Al7As2Sb5 (R3m)

Al7As2Sb5 was built from In7As2Sb5 (R3m; itself made from InSb by substitution) by replacing In by Al.

How was it computed?
The geometry is from PBE (VASP, 450 eV cutoff) under symmetry constraints. Values from the machine-learned potential PET-MAD-S 1.6 follow a separate relaxation.

Computing times, on virtual CPUs of a shared server
Method | k-points | One run
PBE (VASP) | 7×7×7 | 3 min on 2 CPUs
PET-MAD-S 1.6 | n/a | under 1 s on 1 CPU
One run is the wall time to compute the 14-atom cell from scratch, at fixed geometry with those k-points, plus any analysis of its bands, orbitals and charges, which differs between methods.

Where are the atoms?
The crystal is trigonal (R3m). Its primitive cell in fractional coordinates:
a, b, c = 4.309, 4.309, 24.761 Å; α, β, γ = 94.99°, 90°, 120°
As 0.464 0.9279 0.3919
As 0.3219 0.6438 0.9657
Al 0.9984 0.9968 0.9952
Al 0.7143 0.4286 0.143
Al 0.4302 0.8605 0.2907
Al 0.1404 0.2809 0.4213
Al 0.8564 0.7127 0.5691
Al 0.5723 0.1445 0.7168
Al 0.2882 0.5764 0.8646
Sb 0.0348 0.0697 0.1045
Sb 0.7507 0.5014 0.2521
Sb 0.1769 0.3538 0.5307
Sb 0.8928 0.7856 0.6783
Sb 0.6087 0.2173 0.826

What is known of its stability?
At 0 K, PET-MAD-S 1.6 finds no imaginary vibration in a supercell of 56 atoms.

What does the calculation predict?
Property | Method and value
Band gap (eV) | PBE gives 0.34
Formation energy (eV/atom) | PBE gives −0.227, PET-MAD-S 1.6 gives −0.330
Volume per atom (Å³) | PBE gives 28.30, PET-MAD-S 1.6 gives 27.60
Bulk modulus (GPa) | PET-MAD-S 1.6 gives 55
Harmonic-mean electron mass (m_e) | PBE gives 0.085

In PBE the gap is direct; the valence edge is mainly Sb p; the conduction edge is mainly Al s and As s. mBJ in the program VASP has no result, as it failed a test of convergence.